WGeSi (P-62m)

WGeSi was derived from RuGeSi (P-62m; itself made from ZrRuSi by substitution) by replacing Ru by W.

PBEsol: plane-wave DFT (our DFT code), gave the structure
HSE06: hybrid DFT (our DFT code), relaxed for itself
PET-OMat-S: machine-learned potential, relaxed for itself
r2SCAN: meta-GGA DFT (VASP), relaxed for itself

Computing times, on virtual CPUs of a shared AMD EPYC server
Method | k-points | One run
PBEsol (our DFT code) | 6×6×10 | 31 s on 1 CPU
r2SCAN (VASP) | 6×6×10 | not given
HSE06 (our DFT code) | 6×6×10 | 50 s on 8 CPUs
PET-OMat-S | n/a | under 1 s on 1 CPU
One run is the wall time to compute the 9-atom cell from scratch, at fixed geometry with those k-points, plus any analysis of its bands, orbitals and charges, which differs between methods.

A machine-learned potential finds that this structure, once disturbed, distorts and gains at least 197 meV per atom. HSE06 tends to make a metal's bands too wide and its moments too large, so a GGA is often nearer to measurement. The density of states is a broadened average over interpolated bands, and can be 20% or more from the value at the Fermi level itself.

{"space_group": "P-62m (No. 189)", "abc_angstrom": [6.868, 6.868, 3.321], "angles": [90, 90, 120], "sites": [["Si", "1b", 0, 0, 0.5], ["Si", "2c", 0.3333, 0.6667, 0], ["Ge", "3g", 0, 0.6177, 0.5], ["W", "3f", 0, 0.2705, 0]]}

At 0 K, PBEsol finds it unstable against strain, though HSE06 finds no imaginary vibration at the zone centre. In PBEsol it is unstable against its elements.

Formation energy (eV/atom): PBEsol gives 0.257, HSE06 gives 0.414, PET-OMat-S gives 0.305, r2SCAN gives 0.431
Volume per atom (Å³): PBEsol gives 15.07, HSE06 gives 15.09, PET-OMat-S gives 15.43, r2SCAN gives 15.22
Density of states at E_F (states/eV per atom): PBEsol gives 0.57, HSE06 gives 0.44, r2SCAN gives 0.53
Highest phonon at Γ (cm⁻¹): PBEsol gives 400, HSE06 gives 401, PET-OMat-S gives 401

It has no band gap in PBEsol, and the states at the Fermi level are mainly W d. It has none in HSE06 either.